Relaxed structures: Sc4SnC2Sb

In Sc4SnC2Sb, every Sc atom was replaced by Mg or Lu. Each began in the structure of Sc4SnC2Sb, and the atoms and the lattice relaxed within its symmetry.

Sc4SnC2Sb (P-6m2), relaxed in LDA (Quantum ESPRESSO):
{"group": "P-6m2", "cell": {"a": 3.322, "c": 14.324}, "sites": [["C", "2i", "2/3", "1/3", 0.2542], ["Sb", "1d", "1/3", "2/3", 0.5], ["Sc", "2g", 0, 0, 0.336], ["Sc", "2h", "1/3", "2/3", 0.1704], ["Sn", "1a", 0, 0, 0]]}

Sc4SnC2Sb (P-6m2), relaxed in BEEF-vdW (VASP):
{"group": "P-6m2", "cell": {"a": 3.4, "c": 14.652}, "sites": [["C", "2i", "2/3", "1/3", 0.2544], ["Sb", "1d", "1/3", "2/3", 0.5], ["Sc", "2g", 0, 0, 0.3354], ["Sc", "2h", "1/3", "2/3", 0.1714], ["Sn", "1a", 0, 0, 0]]}

Sc4SnC2Sb (P-6m2), relaxed in r2SCAN+SOC (our DFT code):
{"group": "P-6m2", "cell": {"a": 3.398, "c": 14.497}, "sites": [["C", "2i", "2/3", "1/3", 0.2543], ["Sb", "1d", "1/3", "2/3", 0.5], ["Sc", "2g", 0, 0, 0.336], ["Sc", "2h", "1/3", "2/3", 0.1702], ["Sn", "1a", 0, 0, 0]]}

Sc4SnC2Sb (P-6m2), relaxed in HSE12s (our DFT code):
{"group": "P-6m2", "cell": {"a": 3.39, "c": 14.474}, "sites": [["C", "2i", "2/3", "1/3", 0.2545], ["Sb", "1d", "1/3", "2/3", 0.5], ["Sc", "2g", 0, 0, 0.3357], ["Sc", "2h", "1/3", "2/3", 0.1705], ["Sn", "1a", 0, 0, 0]]}

Sc4SnC2Sb (P-6m2), relaxed in HSE06 (our DFT code):
{"group": "P-6m2", "cell": {"a": 3.388, "c": 14.493}, "sites": [["C", "2i", "2/3", "1/3", 0.2545], ["Sb", "1d", "1/3", "2/3", 0.5], ["Sc", "2g", 0, 0, 0.3359], ["Sc", "2h", "1/3", "2/3", 0.1706], ["Sn", "1a", 0, 0, 0]]}

Mg4SnC2Sb (P-6m2), unstable to distortion according to a learned potential, relaxed in PBEsol (our DFT code):
{"group": "P-6m2", "cell": {"a": 3.275, "c": 15.332}, "sites": [["C", "2i", "2/3", "1/3", 0.2536], ["Mg", "2g", 0, 0, 0.331], ["Mg", "2h", "1/3", "2/3", 0.1787], ["Sb", "1d", "1/3", "2/3", 0.5], ["Sn", "1a", 0, 0, 0]]}

Mg4SnC2Sb (P-6m2), unstable to distortion according to a learned potential, relaxed in LDA (Quantum ESPRESSO):
{"group": "P-6m2", "cell": {"a": 3.246, "c": 15.12}, "sites": [["C", "2i", "2/3", "1/3", 0.2532], ["Mg", "2g", 0, 0, 0.3303], ["Mg", "2h", "1/3", "2/3", 0.1785], ["Sb", "1d", "1/3", "2/3", 0.5], ["Sn", "1a", 0, 0, 0]]}

Mg4SnC2Sb (P-6m2), unstable to distortion according to a learned potential, relaxed in BEEF-vdW (VASP):
{"group": "P-6m2", "cell": {"a": 3.333, "c": 15.462}, "sites": [["C", "2i", "2/3", "1/3", 0.254], ["Mg", "2g", 0, 0, 0.3303], ["Mg", "2h", "1/3", "2/3", 0.1813], ["Sb", "1d", "1/3", "2/3", 0.5], ["Sn", "1a", 0, 0, 0]]}

Mg4SnC2Sb (P-6m2), unstable to distortion according to a learned potential, relaxed in r2SCAN+SOC (our DFT code):
{"group": "P-6m2", "cell": {"a": 3.295, "c": 15.376}, "sites": [["C", "2i", "2/3", "1/3", 0.2539], ["Mg", "2g", 0, 0, 0.3302], ["Mg", "2h", "1/3", "2/3", 0.1803], ["Sb", "1d", "1/3", "2/3", 0.5], ["Sn", "1a", 0, 0, 0]]}

Mg4SnC2Sb (P-6m2), unstable to distortion according to a learned potential, relaxed in HSE12s (our DFT code):
{"group": "P-6m2", "cell": {"a": 3.272, "c": 15.549}, "sites": [["C", "2i", "2/3", "1/3", 0.2558], ["Mg", "2g", 0, 0, 0.3319], ["Mg", "2h", "1/3", "2/3", 0.1822], ["Sb", "1d", "1/3", "2/3", 0.5], ["Sn", "1a", 0, 0, 0]]}

Mg4SnC2Sb (P-6m2), unstable to distortion according to a learned potential, relaxed in HSE06 (our DFT code):
{"group": "P-6m2", "cell": {"a": 3.275, "c": 15.55}, "sites": [["C", "2i", "2/3", "1/3", 0.2558], ["Mg", "2g", 0, 0, 0.3321], ["Mg", "2h", "1/3", "2/3", 0.1822], ["Sb", "1d", "1/3", "2/3", 0.5], ["Sn", "1a", 0, 0, 0]]}

Lu4SnC2Sb (P-6m2), relaxed in BEEF-vdW (VASP):
{"group": "P-6m2", "cell": {"a": 3.563, "c": 15.15}, "sites": [["C", "2i", "2/3", "1/3", 0.2548], ["Lu", "2g", 0, 0, 0.3384], ["Lu", "2h", "1/3", "2/3", 0.1689], ["Sb", "1d", "1/3", "2/3", 0.5], ["Sn", "1a", 0, 0, 0]]}

Lu4SnC2Sb (P-6m2), relaxed in r2SCAN+SOC (our DFT code):
{"group": "P-6m2", "cell": {"a": 3.546, "c": 14.884}, "sites": [["C", "2i", "2/3", "1/3", 0.2547], ["Lu", "2g", 0, 0, 0.3392], ["Lu", "2h", "1/3", "2/3", 0.1676], ["Sb", "1d", "1/3", "2/3", 0.5], ["Sn", "1a", 0, 0, 0]]}

Lu4SnC2Sb (P-6m2), relaxed in HSE12s (our DFT code):
{"group": "P-6m2", "cell": {"a": 3.572, "c": 14.987}, "sites": [["C", "2i", "2/3", "1/3", 0.2548], ["Lu", "2g", 0, 0, 0.3392], ["Lu", "2h", "1/3", "2/3", 0.1676], ["Sb", "1d", "1/3", "2/3", 0.5], ["Sn", "1a", 0, 0, 0]]}

Lu4SnC2Sb (P-6m2), relaxed in HSE06 (our DFT code):
{"group": "P-6m2", "cell": {"a": 3.567, "c": 14.962}, "sites": [["C", "2i", "2/3", "1/3", 0.2547], ["Lu", "2g", 0, 0, 0.3391], ["Lu", "2h", "1/3", "2/3", 0.1673], ["Sb", "1d", "1/3", "2/3", 0.5], ["Sn", "1a", 0, 0, 0]]}

Lu4SnC2Sb (P-6m2), held on the lattice of Sc4SnC2Sb, relaxed in r2SCAN (our DFT code):
{"group": "P-6m2", "cell": {"a": 3.397, "c": 14.504}, "sites": [["C", "2i", "2/3", "1/3", 0.254], ["Lu", "2g", 0, 0, 0.3399], ["Lu", "2h", "1/3", "2/3", 0.1652], ["Sb", "1d", "1/3", "2/3", 0.5], ["Sn", "1a", 0, 0, 0]]}

Lu4SnC2Sb (P-6m2), held on the lattice of Sc4SnC2Sb, relaxed in PBEsol (our DFT code):
{"group": "P-6m2", "cell": {"a": 3.353, "c": 14.481}, "sites": [["C", "2i", "2/3", "1/3", 0.2539], ["Lu", "2g", 0, 0, 0.3401], ["Lu", "2h", "1/3", "2/3", 0.1657], ["Sb", "1d", "1/3", "2/3", 0.5], ["Sn", "1a", 0, 0, 0]]}

Lu4SnC2Sb (P-6m2), held on the lattice of Sc4SnC2Sb, relaxed in BEEF-vdW (VASP):
{"group": "P-6m2", "cell": {"a": 3.401, "c": 14.651}, "sites": [["C", "2i", "2/3", "1/3", 0.254], ["Lu", "2g", 0, 0, 0.3399], ["Lu", "2h", "1/3", "2/3", 0.1658], ["Sb", "1d", "1/3", "2/3", 0.5], ["Sn", "1a", 0, 0, 0]]}

Lu4SnC2Sb (P-6m2), held on the lattice of Sc4SnC2Sb, relaxed in r2SCAN+SOC (our DFT code):
{"group": "P-6m2", "cell": {"a": 3.398, "c": 14.497}, "sites": [["C", "2i", "2/3", "1/3", 0.254], ["Lu", "2g", 0, 0, 0.34], ["Lu", "2h", "1/3", "2/3", 0.1653], ["Sb", "1d", "1/3", "2/3", 0.5], ["Sn", "1a", 0, 0, 0]]}

Lu4SnC2Sb (P-6m2), held on the lattice of Sc4SnC2Sb, relaxed in HSE12s (our DFT code):
{"group": "P-6m2", "cell": {"a": 3.39, "c": 14.472}, "sites": [["C", "2i", "2/3", "1/3", 0.2539], ["Lu", "2g", 0, 0, 0.3399], ["Lu", "2h", "1/3", "2/3", 0.1646], ["Sb", "1d", "1/3", "2/3", 0.5], ["Sn", "1a", 0, 0, 0]]}

Lu4SnC2Sb (P-6m2), held on the lattice of Sc4SnC2Sb, relaxed in HSE06 (our DFT code):
{"group": "P-6m2", "cell": {"a": 3.388, "c": 14.49}, "sites": [["C", "2i", "2/3", "1/3", 0.2539], ["Lu", "2g", 0, 0, 0.3399], ["Lu", "2h", "1/3", "2/3", 0.1647], ["Sb", "1d", "1/3", "2/3", 0.5], ["Sn", "1a", 0, 0, 0]]}
